Relaxed structures: Ti2SiGe

One point defect at a time was put into Ti2SiGe: Ge-on-Si antisite; Si-on-Ge antisite. The perfect cell has 32 atoms. Its lattice was held, and the atoms relaxed.

Ti2SiGe (Pmmm), relaxed in r2SCAN (VASP):
{"group": "Pmmm", "cell": {"a": 3.649, "b": 3.766, "c": 4.448}, "sites": [["Ge", "1h", 0.5, 0.5, 0.5], ["Si", "1e", 0, 0.5, 0], ["Ti", "1b", 0.5, 0, 0], ["Ti", "1c", 0, 0, 0.5]]}

A neutral Ge-on-Si antisite in Ti2SiGe (Pmmm), 32-atom cell, relaxed in r2SCAN (VASP):
{"group": "Fmmm", "cell": {"a": 8.895, "b": 14.597, "c": 15.065}, "sites": [["Ge", "4b", 0, 0, 0.5], ["Ge", "16k", 0.25, 0.1251, 0.25], ["Ge", "16o", 0.241, 0.1254, 0], ["Si", "4a", 0, 0, 0], ["Si", "8c", 0, 0.25, 0.25], ["Si", "8h", 0, 0.2486, 0], ["Si", "8i", 0, 0, 0.2516], ["Ti", "16j", 0.25, 0.25, 0.1251], ["Ti", "16m", 0, 0.1243, 0.1269], ["Ti", "16m", 0, 0.1267, 0.3749], ["Ti", "16n", 0.2492, 0, 0.1255]]}

A neutral Ge-on-Si antisite in Ti2SiGe (Pmmm), 32-atom cell, relaxed in PBEsol (GPAW):
{"group": "Fmmm", "cell": {"a": 8.733, "b": 14.501, "c": 15.063}, "sites": [["Ge", "4b", 0, 0, 0.5], ["Ge", "16k", 0.25, 0.125, 0.25], ["Ge", "16o", 0.244, 0.1256, 0], ["Si", "4a", 0, 0, 0], ["Si", "8c", 0, 0.25, 0.25], ["Si", "8h", 0, 0.2495, 0], ["Si", "8i", 0, 0, 0.251], ["Ti", "16j", 0.25, 0.25, 0.1252], ["Ti", "16m", 0, 0.1246, 0.1263], ["Ti", "16m", 0, 0.1265, 0.3745], ["Ti", "16n", 0.2493, 0, 0.1253]]}

A neutral Si-on-Ge antisite in Ti2SiGe (Pmmm), 32-atom cell, relaxed in r2SCAN (VASP):
{"group": "Fmmm", "cell": {"a": 8.895, "b": 14.597, "c": 15.065}, "sites": [["Ge", "4b", 0, 0, 0.5], ["Ge", "8c", 0, 0.25, 0.25], ["Ge", "8h", 0, 0.2484, 0], ["Ge", "8i", 0, 0, 0.2521], ["Si", "4a", 0, 0, 0], ["Si", "16k", 0.25, 0.1257, 0.25], ["Si", "16o", 0.2359, 0.1232, 0], ["Ti", "16j", 0.25, 0.25, 0.1238], ["Ti", "16m", 0, 0.123, 0.1256], ["Ti", "16m", 0, 0.1259, 0.377], ["Ti", "16n", 0.2489, 0, 0.1253]]}

A neutral Si-on-Ge antisite in Ti2SiGe (Pmmm), 32-atom cell, relaxed in PBEsol (GPAW):
{"group": "Fmmm", "cell": {"a": 8.733, "b": 14.501, "c": 15.063}, "sites": [["Ge", "4b", 0, 0, 0.5], ["Ge", "8c", 0, 0.25, 0.25], ["Ge", "8h", 0, 0.2496, 0], ["Ge", "8i", 0, 0, 0.2511], ["Si", "4a", 0, 0, 0], ["Si", "16k", 0.25, 0.1255, 0.25], ["Si", "16o", 0.2414, 0.1235, 0], ["Ti", "16j", 0.25, 0.25, 0.1241], ["Ti", "16m", 0, 0.1234, 0.1247], ["Ti", "16m", 0, 0.1254, 0.3762], ["Ti", "16n", 0.2492, 0, 0.1251]]}
